Relaxed structures: Zn6S4SeTe

In Zn6S4SeTe, every Zn atom was replaced by Cd or Hg. Each began in the structure of Zn6S4SeTe, and the atoms and the lattice relaxed within its symmetry.

Zn6S4SeTe (P3m1), relaxed in r2SCAN+D4 (our DFT code):
{"group": "P3m1", "cell": {"a": 3.913, "c": 19.221}, "sites": [["S", "1a", 0, 0, 0.13], ["S", "1b", "1/3", "2/3", 0.2883], ["S", "1c", "2/3", "1/3", 0.4466], ["S", "1c", "2/3", "1/3", 0.7996], ["Se", "1b", "1/3", "2/3", 0.9635], ["Te", "1a", 0, 0, 0.6205], ["Zn", "1a", 0, 0, 0.009], ["Zn", "1a", 0, 0, 0.4839], ["Zn", "1b", "1/3", "2/3", 0.1671], ["Zn", "1b", "1/3", "2/3", 0.8362], ["Zn", "1c", "2/3", "1/3", 0.3253], ["Zn", "1c", "2/3", "1/3", 0.6799]]}

Zn6S4SeTe (P3m1), relaxed in MS-PBEl (VASP):
{"group": "P3m1", "cell": {"a": 3.951, "c": 19.43}, "sites": [["S", "1a", 0, 0, 0.1297], ["S", "1b", "1/3", "2/3", 0.2878], ["S", "1c", "2/3", "1/3", 0.4468], ["S", "1c", "2/3", "1/3", 0.7993], ["Se", "1b", "1/3", "2/3", 0.9636], ["Te", "1a", 0, 0, 0.6208], ["Zn", "1a", 0, 0, 0.0092], ["Zn", "1a", 0, 0, 0.4844], ["Zn", "1b", "1/3", "2/3", 0.1666], ["Zn", "1b", "1/3", "2/3", 0.8365], ["Zn", "1c", "2/3", "1/3", 0.3257], ["Zn", "1c", "2/3", "1/3", 0.6796]]}

Cd6S4SeTe (P3m1), relaxed in r2SCAN (our DFT code):
{"group": "P3m1", "cell": {"a": 4.264, "c": 20.926}, "sites": [["Cd", "1a", 0, 0, 0.0087], ["Cd", "1a", 0, 0, 0.4845], ["Cd", "1b", "1/3", "2/3", 0.1667], ["Cd", "1b", "1/3", "2/3", 0.8365], ["Cd", "1c", "2/3", "1/3", 0.3253], ["Cd", "1c", "2/3", "1/3", 0.679], ["S", "1a", 0, 0, 0.1303], ["S", "1b", "1/3", "2/3", 0.2886], ["S", "1c", "2/3", "1/3", 0.4472], ["S", "1c", "2/3", "1/3", 0.7999], ["Se", "1b", "1/3", "2/3", 0.9635], ["Te", "1a", 0, 0, 0.6198]]}

Cd6S4SeTe (P3m1), relaxed in r2SCAN+D4 (our DFT code):
{"group": "P3m1", "cell": {"a": 4.246, "c": 20.844}, "sites": [["Cd", "1a", 0, 0, 0.0088], ["Cd", "1a", 0, 0, 0.4844], ["Cd", "1b", "1/3", "2/3", 0.1667], ["Cd", "1b", "1/3", "2/3", 0.8365], ["Cd", "1c", "2/3", "1/3", 0.3252], ["Cd", "1c", "2/3", "1/3", 0.6791], ["S", "1a", 0, 0, 0.1304], ["S", "1b", "1/3", "2/3", 0.2887], ["S", "1c", "2/3", "1/3", 0.4472], ["S", "1c", "2/3", "1/3", 0.8], ["Se", "1b", "1/3", "2/3", 0.9635], ["Te", "1a", 0, 0, 0.6196]]}

Cd6S4SeTe (P3m1), relaxed in MS-PBEl (VASP):
{"group": "P3m1", "cell": {"a": 4.293, "c": 21.074}, "sites": [["Cd", "1a", 0, 0, 0.0081], ["Cd", "1a", 0, 0, 0.486], ["Cd", "1b", "1/3", "2/3", 0.1667], ["Cd", "1b", "1/3", "2/3", 0.8362], ["Cd", "1c", "2/3", "1/3", 0.326], ["Cd", "1c", "2/3", "1/3", 0.678], ["S", "1a", 0, 0, 0.1298], ["S", "1b", "1/3", "2/3", 0.2887], ["S", "1c", "2/3", "1/3", 0.448], ["S", "1c", "2/3", "1/3", 0.799], ["Se", "1b", "1/3", "2/3", 0.9631], ["Te", "1a", 0, 0, 0.6205]]}

Hg6S4SeTe (P3m1), relaxed in r2SCAN (our DFT code):
{"group": "P3m1", "cell": {"a": 4.292, "c": 21.131}, "sites": [["Hg", "1a", 0, 0, 0.0089], ["Hg", "1a", 0, 0, 0.4849], ["Hg", "1b", "1/3", "2/3", 0.1669], ["Hg", "1b", "1/3", "2/3", 0.8365], ["Hg", "1c", "2/3", "1/3", 0.3253], ["Hg", "1c", "2/3", "1/3", 0.6793], ["S", "1a", 0, 0, 0.1301], ["S", "1b", "1/3", "2/3", 0.2889], ["S", "1c", "2/3", "1/3", 0.4476], ["S", "1c", "2/3", "1/3", 0.7988], ["Se", "1b", "1/3", "2/3", 0.9629], ["Te", "1a", 0, 0, 0.6197]]}

Hg6S4SeTe (P3m1), relaxed in PBEsol (our DFT code):
{"group": "P3m1", "cell": {"a": 4.252, "c": 20.96}, "sites": [["Hg", "1a", 0, 0, 0.0091], ["Hg", "1a", 0, 0, 0.4849], ["Hg", "1b", "1/3", "2/3", 0.167], ["Hg", "1b", "1/3", "2/3", 0.8364], ["Hg", "1c", "2/3", "1/3", 0.3254], ["Hg", "1c", "2/3", "1/3", 0.6795], ["S", "1a", 0, 0, 0.1302], ["S", "1b", "1/3", "2/3", 0.2889], ["S", "1c", "2/3", "1/3", 0.4477], ["S", "1c", "2/3", "1/3", 0.7988], ["Se", "1b", "1/3", "2/3", 0.9628], ["Te", "1a", 0, 0, 0.6195]]}
